Relaxed structures: CCl2F3I

A uniaxial stress strained CCl2F3I along [001]. Positive strain is tensile. Indices refer to the conventional cell of the ordered crystal (Cmce). The atoms and the rest of the lattice relaxed, so that the only stress is the imposed one.

CCl2F3I (Cmce), relaxed in r2SCAN+D3(BJ):
{"group": "Cmce", "cell": {"a": 6.885, "b": 8.012, "c": 21.338}, "sites": [["C", "8f", 0, 0.2028, 0.9334], ["Cl", "8f", 0, 0.0602, 0.3054], ["Cl", "8f", 0, 0.1536, 0.1284], ["F", "8f", 0, 0.1347, 0.4405], ["F", "16g", 0.1567, 0.1372, 0.9588], ["I", "8f", 0, 0.1356, 0.8309]]}

CCl2F3I (Cmce), relaxed in rVV10:
{"group": "Cmce", "cell": {"a": 6.833, "b": 7.947, "c": 21.4}, "sites": [["C", "8f", 0, 0.2032, 0.933], ["Cl", "8f", 0, 0.0532, 0.3033], ["Cl", "8f", 0, 0.1636, 0.1301], ["F", "8f", 0, 0.1301, 0.4401], ["F", "16g", 0.1604, 0.1364, 0.959], ["I", "8f", 0, 0.1324, 0.8294]]}

CCl2F3I (Cmce), relaxed in r2SCAN+D3(BJ)-ATM:
{"group": "Cmce", "cell": {"a": 6.908, "b": 8.021, "c": 21.385}, "sites": [["C", "8f", 0, 0.2029, 0.9332], ["Cl", "8f", 0, 0.0605, 0.3053], ["Cl", "8f", 0, 0.1533, 0.1285], ["F", "8f", 0, 0.1349, 0.4403], ["F", "16g", 0.1562, 0.1374, 0.9585], ["I", "8f", 0, 0.1356, 0.8309]]}

CCl2F3I (Cmce), -2.4% uniaxial strain along [001], relaxed in r2SCAN+D3(BJ):
{"group": "Cmce", "cell": {"a": 6.964, "b": 8.06, "c": 20.825}, "sites": [["C", "8f", 0, 0.2066, 0.935], ["Cl", "8f", 0, 0.0397, 0.3102], ["Cl", "8f", 0, 0.1383, 0.1344], ["F", "8f", 0, 0.1332, 0.4457], ["F", "16g", 0.1551, 0.138, 0.9595], ["I", "8f", 0, 0.1541, 0.8289]]}

CCl2F3I (Cmce), -2.4% uniaxial strain along [001], relaxed in rVV10:
{"group": "Cmce", "cell": {"a": 6.895, "b": 8.02, "c": 20.88}, "sites": [["C", "8f", 0, 0.2057, 0.9346], ["Cl", "8f", 0, 0.0368, 0.3078], ["Cl", "8f", 0, 0.1499, 0.1349], ["F", "8f", 0, 0.1303, 0.445], ["F", "16g", 0.1591, 0.1364, 0.9599], ["I", "8f", 0, 0.1479, 0.8275]]}

CCl2F3I (Cmce), -2.4% uniaxial strain along [001], relaxed in r2SCAN+D3(BJ)-ATM:
{"group": "Cmce", "cell": {"a": 6.988, "b": 8.067, "c": 20.875}, "sites": [["C", "8f", 0, 0.2066, 0.9348], ["Cl", "8f", 0, 0.0404, 0.3101], ["Cl", "8f", 0, 0.1383, 0.1343], ["F", "8f", 0, 0.1333, 0.4454], ["F", "16g", 0.1545, 0.1382, 0.9594], ["I", "8f", 0, 0.1537, 0.829]]}

CCl2F3I (Cmce), -1.2% uniaxial strain along [001], relaxed in r2SCAN+D3(BJ):
{"group": "Cmce", "cell": {"a": 6.918, "b": 8.037, "c": 21.082}, "sites": [["C", "8f", 0, 0.2045, 0.9342], ["Cl", "8f", 0, 0.0516, 0.3073], ["Cl", "8f", 0, 0.1469, 0.1309], ["F", "8f", 0, 0.1341, 0.4429], ["F", "16g", 0.156, 0.1376, 0.9593], ["I", "8f", 0, 0.1434, 0.83]]}

CCl2F3I (Cmce), -1.2% uniaxial strain along [001], relaxed in rVV10:
{"group": "Cmce", "cell": {"a": 6.868, "b": 7.985, "c": 21.137}, "sites": [["C", "8f", 0, 0.205, 0.9338], ["Cl", "8f", 0, 0.0439, 0.3056], ["Cl", "8f", 0, 0.1559, 0.1327], ["F", "8f", 0, 0.1297, 0.4427], ["F", "16g", 0.1597, 0.1367, 0.9594], ["I", "8f", 0, 0.141, 0.8284]]}

CCl2F3I (Cmce), -1.2% uniaxial strain along [001], relaxed in r2SCAN+D3(BJ)-ATM:
{"group": "Cmce", "cell": {"a": 6.941, "b": 8.045, "c": 21.132}, "sites": [["C", "8f", 0, 0.2045, 0.934], ["Cl", "8f", 0, 0.052, 0.3073], ["Cl", "8f", 0, 0.1468, 0.1309], ["F", "8f", 0, 0.1342, 0.4426], ["F", "16g", 0.1555, 0.1378, 0.9591], ["I", "8f", 0, 0.1433, 0.8301]]}

CCl2F3I (Cmce), +1.2% uniaxial strain along [001], relaxed in r2SCAN+D3(BJ):
{"group": "Cmce", "cell": {"a": 6.86, "b": 7.988, "c": 21.594}, "sites": [["C", "8f", 0, 0.2019, 0.9325], ["Cl", "8f", 0, 0.0665, 0.3039], ["Cl", "8f", 0, 0.1583, 0.1268], ["F", "8f", 0, 0.1348, 0.4384], ["F", "16g", 0.1572, 0.1373, 0.958], ["I", "8f", 0, 0.13, 0.8315]]}

CCl2F3I (Cmce), +1.2% uniaxial strain along [001], relaxed in rVV10:
{"group": "Cmce", "cell": {"a": 6.822, "b": 7.916, "c": 21.65}, "sites": [["C", "8f", 0, 0.2041, 0.9321], ["Cl", "8f", 0, 0.0544, 0.3023], ["Cl", "8f", 0, 0.1654, 0.1296], ["F", "8f", 0, 0.1284, 0.4386], ["F", "16g", 0.1606, 0.1375, 0.958], ["I", "8f", 0, 0.131, 0.8298]]}

CCl2F3I (Cmce), +1.2% uniaxial strain along [001], relaxed in r2SCAN+D3(BJ)-ATM:
{"group": "Cmce", "cell": {"a": 6.886, "b": 7.995, "c": 21.645}, "sites": [["C", "8f", 0, 0.2018, 0.9323], ["Cl", "8f", 0, 0.0669, 0.3039], ["Cl", "8f", 0, 0.1583, 0.1269], ["F", "8f", 0, 0.1351, 0.4381], ["F", "16g", 0.1566, 0.1373, 0.9577], ["I", "8f", 0, 0.1299, 0.8315]]}

CCl2F3I (Cmce), +2.4% uniaxial strain along [001], relaxed in r2SCAN+D3(BJ):
{"group": "Cmce", "cell": {"a": 6.851, "b": 7.956, "c": 21.85}, "sites": [["C", "8f", 0, 0.2008, 0.9316], ["Cl", "8f", 0, 0.0719, 0.3027], ["Cl", "8f", 0, 0.1632, 0.1255], ["F", "8f", 0, 0.1351, 0.4365], ["F", "16g", 0.1574, 0.1369, 0.9572], ["I", "8f", 0, 0.1249, 0.8321]]}

CCl2F3I (Cmce), +2.4% uniaxial strain along [001], relaxed in rVV10:
{"group": "Cmce", "cell": {"a": 6.814, "b": 7.882, "c": 21.907}, "sites": [["C", "8f", 0, 0.2041, 0.9312], ["Cl", "8f", 0, 0.0582, 0.3011], ["Cl", "8f", 0, 0.169, 0.1284], ["F", "8f", 0, 0.1274, 0.4368], ["F", "16g", 0.1607, 0.1383, 0.9572], ["I", "8f", 0, 0.1274, 0.8303]]}

CCl2F3I (Cmce), +2.4% uniaxial strain along [001], relaxed in r2SCAN+D3(BJ)-ATM:
{"group": "Cmce", "cell": {"a": 6.874, "b": 7.967, "c": 21.901}, "sites": [["C", "8f", 0, 0.2006, 0.9313], ["Cl", "8f", 0, 0.0723, 0.3027], ["Cl", "8f", 0, 0.1629, 0.1258], ["F", "8f", 0, 0.1355, 0.4362], ["F", "16g", 0.1568, 0.1368, 0.9568], ["I", "8f", 0, 0.1248, 0.832]]}

CCl2F3I (Cmce), +2.4% uniaxial strain along [001], other dimensions held, relaxed in r2SCAN+D3(BJ):
{"group": "Cmce", "cell": {"a": 6.884, "b": 8.013, "c": 21.85}, "sites": [["C", "8f", 0, 0.2015, 0.9316], ["Cl", "8f", 0, 0.0716, 0.303], ["Cl", "8f", 0, 0.1595, 0.1259], ["F", "8f", 0, 0.1356, 0.4367], ["F", "16g", 0.1566, 0.1379, 0.9571], ["I", "8f", 0, 0.127, 0.832]]}

CCl2F3I (Cmce), +2.4% uniaxial strain along [001], other dimensions held, relaxed in rVV10:
{"group": "Cmce", "cell": {"a": 6.833, "b": 7.948, "c": 21.907}, "sites": [["C", "8f", 0, 0.2031, 0.931], ["Cl", "8f", 0, 0.0594, 0.3014], ["Cl", "8f", 0, 0.1666, 0.1292], ["F", "8f", 0, 0.1299, 0.4368], ["F", "16g", 0.1603, 0.1376, 0.9569], ["I", "8f", 0, 0.128, 0.83]]}

CCl2F3I (Cmce), +2.4% uniaxial strain along [001], other dimensions held, relaxed in r2SCAN+D3(BJ)-ATM:
{"group": "Cmce", "cell": {"a": 6.909, "b": 8.02, "c": 21.901}, "sites": [["C", "8f", 0, 0.201, 0.9312], ["Cl", "8f", 0, 0.0719, 0.3031], ["Cl", "8f", 0, 0.1597, 0.1263], ["F", "8f", 0, 0.1363, 0.4363], ["F", "16g", 0.1561, 0.1374, 0.9567], ["I", "8f", 0, 0.1267, 0.8319]]}
